Crystal record: TiTaCo2Si2 (Amm2)

TiTaCo2Si2 was modelled from TiTaNi2Si2 (Amm2; itself made from TiSi2 by substitution) by replacing Ni by Co.

r2SCAN: meta-GGA DFT (our DFT code), gave the structure
HISS+SOC: hybrid DFT (our DFT code), relaxed for itself
PBEsol: plane-wave DFT (our DFT code), relaxed for itself
MACE-MPA-0: machine-learned potential, relaxed for itself

Computing times, on virtual CPUs of a shared AMD EPYC server
Method | k-points | One run
r2SCAN (our DFT code) | 9×11×9 | 94 s on 1 CPU
PBEsol (our DFT code) | 9×11×9 | 63 s on 1 CPU
r2SCAN+rVV10 (our DFT code) | 9×11×9 | 2 min on 2 CPUs
TM (VASP) | 9×11×9 | not given
HISS+SOC (our DFT code) | 7×9×7 | 3.6 min on 12 CPUs
MACE-MPA-0 | n/a | under 1 s on 1 CPU
One run is the wall time to compute the 6-atom cell from scratch, at fixed geometry with those k-points, plus any analysis of its bands, orbitals and charges, which differs between methods.

The cell's proportions changed by 45% as it relaxed. The properties listed below are for a state with no moment on Co. HISS+SOC tends to make a metal's bands too wide and its moments too large, so a GGA is often nearer to measurement. HISS is a doubly range-separated hybrid on PBE, with exact exchange only at middle range. The density of states is a broadened average over interpolated bands, and can be 20% or more from the value at the Fermi level itself.

data_TiTaCo2Si2
_symmetry_space_group_name_H-M 'Amm2'
_symmetry_Int_Tables_number 38
_cell_length_a 3.827
_cell_length_b 3.21
_cell_length_c 12.657
_cell_angle_alpha 90
_cell_angle_beta 90
_cell_angle_gamma 90
loop_
_atom_site_label
_atom_site_fract_x
_atom_site_fract_y
_atom_site_fract_z
Si1 0.5 0 0.3913
Si2 0 0 0.2467
Ti1 0 0 0.9169
Co1 0 0 0.61
Co2 0.5 0 0.7496
Ta1 0.5 0 0.0855

At 0 K, r2SCAN finds no imaginary vibration at the zone centre, though MACE-MPA-0 finds it unstable against strain.

Property | Method and value
Formation energy (eV/atom) | r2SCAN gives −0.266, PBEsol gives −0.421, MACE-MPA-0 gives −0.422
Volume per atom (Å³) | r2SCAN gives 12.96, HISS+SOC gives 12.66, PBEsol gives 12.81, MACE-MPA-0 gives 13.00
Bulk modulus (GPa) | PBEsol gives 200
Density of states at E_F (states/eV per atom) | r2SCAN gives 0.65, HISS+SOC gives 0.31, PBEsol gives 0.77
Shear modulus (GPa) | PBEsol gives 37
Debye temperature from elasticity (K) | PBEsol gives 299

It has no band gap in r2SCAN, and the states at the Fermi level are mainly Co d and Ti d. It has none in HISS+SOC either.